Relaxed structures: C10H12N2O4

In C10H12N2O4, every N atom was replaced by P, As or Sb. Each began in the structure of C10H12N2O4, and the atoms and the lattice relaxed within its symmetry.

C10H12N2O4 (P-1), relaxed in r2SCAN+D3(BJ):
{"group": "P-1", "cell": {"a": 4.879, "b": 6.259, "c": 8.029, "alpha": 82.21, "beta": 80.22, "gamma": 88.72}, "sites": [["C", "2i", 0.266, 0.1061, 0.5713], ["C", "2i", 0.3371, 0.9058, 0.6492], ["C", "2i", 0.3405, 0.4165, 0.3393], ["C", "2i", 0.4282, 0.2025, 0.4214], ["C", "2i", 0.4775, 0.3046, 0.8765], ["H", "2i", 0.0606, 0.2696, 0.9463], ["H", "2i", 0.0821, 0.187, 0.6285], ["H", "2i", 0.171, 0.3988, 0.2692], ["H", "2i", 0.2101, 0.8334, 0.766], ["H", "2i", 0.2623, 0.0709, 0.0393], ["H", "2i", 0.2702, 0.5237, 0.4349], ["N", "2i", 0.2472, 0.2234, 0.9786], ["O", "2i", 0.2877, 0.7725, 0.1259], ["O", "2i", 0.4254, 0.4863, 0.7772]]}

C10H12N2O4 (P-1), relaxed in HSE06+D3(BJ):
{"group": "P-1", "cell": {"a": 4.91, "b": 6.317, "c": 8.219, "alpha": 80.54, "beta": 79.63, "gamma": 88.41}, "sites": [["C", "2i", 0.267, 0.1035, 0.5694], ["C", "2i", 0.3384, 0.9039, 0.6475], ["C", "2i", 0.3398, 0.4146, 0.3373], ["C", "2i", 0.428, 0.2019, 0.4211], ["C", "2i", 0.478, 0.3037, 0.8744], ["H", "2i", 0.0631, 0.2659, 0.941], ["H", "2i", 0.0836, 0.1824, 0.6256], ["H", "2i", 0.1757, 0.3952, 0.2673], ["H", "2i", 0.212, 0.8297, 0.7633], ["H", "2i", 0.2614, 0.5175, 0.43], ["H", "2i", 0.2623, 0.0676, 0.0351], ["N", "2i", 0.2478, 0.2196, 0.9733], ["O", "2i", 0.2889, 0.771, 0.125], ["O", "2i", 0.4281, 0.4841, 0.7748]]}

C10H12P2O4 (P-1), relaxed in HSE06+D3(BJ):
{"group": "P-1", "cell": {"a": 5.523, "b": 6.29, "c": 8.929, "alpha": 87.07, "beta": 73.36, "gamma": 89.12}, "sites": [["C", "2i", 0.2599, 0.0812, 0.5611], ["C", "2i", 0.3301, 0.8921, 0.6235], ["C", "2i", 0.3428, 0.3933, 0.3727], ["C", "2i", 0.4291, 0.191, 0.4368], ["C", "2i", 0.4967, 0.6637, 0.1799], ["H", "2i", 0.0463, 0.2711, 0.904], ["H", "2i", 0.0714, 0.1434, 0.6105], ["H", "2i", 0.1889, 0.3637, 0.3223], ["H", "2i", 0.1959, 0.8086, 0.7202], ["H", "2i", 0.2747, 0.5068, 0.4641], ["H", "2i", 0.2749, 0.0319, 0.9666], ["O", "2i", 0.2925, 0.7476, 0.2098], ["O", "2i", 0.4513, 0.513, 0.7469], ["P", "2i", 0.2302, 0.2514, 0.9861]]}

C10H12As2O4 (P-1), relaxed in HSE06+D3(BJ):
{"group": "P-1", "cell": {"a": 5.68, "b": 6.632, "c": 8.537, "alpha": 82.53, "beta": 72.63, "gamma": 85.42}, "sites": [["As", "2i", 0.2613, 0.7738, 0.0098], ["C", "2i", 0.0377, 0.8569, 0.6236], ["C", "2i", 0.1353, 0.1767, 0.4547], ["C", "2i", 0.1715, 0.0315, 0.5791], ["C", "2i", 0.2835, 0.3632, 0.4101], ["C", "2i", 0.3559, 0.6451, 0.2065], ["H", "2i", 0.012, 0.2537, 0.9105], ["H", "2i", 0.0679, 0.7455, 0.7207], ["H", "2i", 0.2473, 0.4516, 0.5146], ["H", "2i", 0.2509, 0.985, 0.0602], ["H", "2i", 0.3045, 0.0563, 0.6421], ["H", "2i", 0.4809, 0.3236, 0.372], ["O", "2i", 0.2198, 0.4862, 0.2768], ["O", "2i", 0.4751, 0.3053, 0.7519]]}

C10H12Sb2O4 (P-1), relaxed in r2SCAN+D3(BJ):
{"group": "P-1", "cell": {"a": 5.941, "b": 6.674, "c": 8.641, "alpha": 84.19, "beta": 72.41, "gamma": 87.5}, "sites": [["C", "2i", 0.0451, 0.8508, 0.6104], ["C", "2i", 0.132, 0.1774, 0.46], ["C", "2i", 0.1758, 0.026, 0.5711], ["C", "2i", 0.2744, 0.3657, 0.4222], ["C", "2i", 0.3549, 0.6462, 0.2218], ["H", "2i", 0.0297, 0.2709, 0.9053], ["H", "2i", 0.0806, 0.735, 0.6974], ["H", "2i", 0.23, 0.4569, 0.5256], ["H", "2i", 0.2387, 0.0094, 0.0662], ["H", "2i", 0.312, 0.0466, 0.6276], ["H", "2i", 0.4635, 0.3322, 0.3907], ["O", "2i", 0.2243, 0.4827, 0.2856], ["O", "2i", 0.4923, 0.2967, 0.7287], ["Sb", "2i", 0.2634, 0.7736, 0.0023]]}

C10H12Sb2O4 (P-1), relaxed in rVV10:
{"group": "P-1", "cell": {"a": 5.907, "b": 6.769, "c": 8.562, "alpha": 84.06, "beta": 71.51, "gamma": 88.38}, "sites": [["C", "2i", 0.0461, 0.8509, 0.6103], ["C", "2i", 0.1333, 0.1787, 0.46], ["C", "2i", 0.1781, 0.0272, 0.5709], ["C", "2i", 0.276, 0.3683, 0.4227], ["C", "2i", 0.3623, 0.6505, 0.2162], ["H", "2i", 0.0296, 0.2765, 0.9122], ["H", "2i", 0.0825, 0.7347, 0.6972], ["H", "2i", 0.226, 0.4579, 0.5285], ["H", "2i", 0.2357, 0.011, 0.0632], ["H", "2i", 0.3157, 0.0486, 0.6277], ["H", "2i", 0.4685, 0.3396, 0.3907], ["O", "2i", 0.2281, 0.485, 0.282], ["O", "2i", 0.4829, 0.2913, 0.7338], ["Sb", "2i", 0.2701, 0.7786, 0.9916]]}

C10H12Sb2O4 (P-1), relaxed in HSE06+D3(BJ):
{"group": "P-1", "cell": {"a": 5.937, "b": 6.681, "c": 8.623, "alpha": 84.28, "beta": 72.75, "gamma": 88.35}, "sites": [["C", "2i", 0.0454, 0.8534, 0.6111], ["C", "2i", 0.1331, 0.1776, 0.4579], ["C", "2i", 0.177, 0.0287, 0.5697], ["C", "2i", 0.2771, 0.3661, 0.4172], ["C", "2i", 0.3554, 0.644, 0.2174], ["H", "2i", 0.0335, 0.2704, 0.9055], ["H", "2i", 0.0812, 0.7392, 0.6987], ["H", "2i", 0.2378, 0.4562, 0.5208], ["H", "2i", 0.2407, 0.0089, 0.0667], ["H", "2i", 0.3142, 0.0515, 0.6256], ["H", "2i", 0.4653, 0.3325, 0.3837], ["O", "2i", 0.2244, 0.4816, 0.2831], ["O", "2i", 0.4878, 0.2993, 0.7365], ["Sb", "2i", 0.2589, 0.7749, 0.002]]}
